Relaxed structures: CuI

The crystal structure of CuI was changed from wurtzite to rocksalt, zinc blende or P3m1. The composition was held, and the atoms and the lattice relaxed within each structure's symmetry.

CuI (P63mc), relaxed in PBE+D3(BJ) (GPAW):
{"group": "P6_3mc", "cell": {"a": 4.228, "c": 6.983}, "sites": [["Cu", "2b", "1/3", "2/3", 0.3732], ["I", "2b", "1/3", "2/3", 0.0018]]}

CuI (Fm-3m), relaxed in PBE+D3(BJ) (GPAW):
{"group": "Fm-3m", "cell": {"a": 5.643}, "sites": [["Cu", "4a", 0, 0, 0], ["I", "4b", 0, 0, 0.5]]}

CuI (F-43m), relaxed in PBE+D3(BJ) (GPAW):
{"group": "F-43m", "cell": {"a": 6.002}, "sites": [["Cu", "4c", 0.25, 0.25, 0.25], ["I", "4a", 0, 0, 0]]}

CuI (P3m1), relaxed in PBE+D3(BJ) (GPAW):
{"group": "P3m1", "cell": {"a": 4.091, "c": 21.333}, "sites": [["Cu", "1a", 0, 0, 0.1143], ["Cu", "1a", 0, 0, 0.4485], ["Cu", "1a", 0, 0, 0.7815], ["Cu", "1b", "1/3", "2/3", 0.0513], ["Cu", "1b", "1/3", "2/3", 0.3857], ["Cu", "1c", "2/3", "1/3", 0.7184], ["I", "1a", 0, 0, 0.3264], ["I", "1a", 0, 0, 0.6594], ["I", "1a", 0, 0, 0.9923], ["I", "1b", "1/3", "2/3", 0.1736], ["I", "1b", "1/3", "2/3", 0.5079], ["I", "1c", "2/3", "1/3", 0.8407]]}
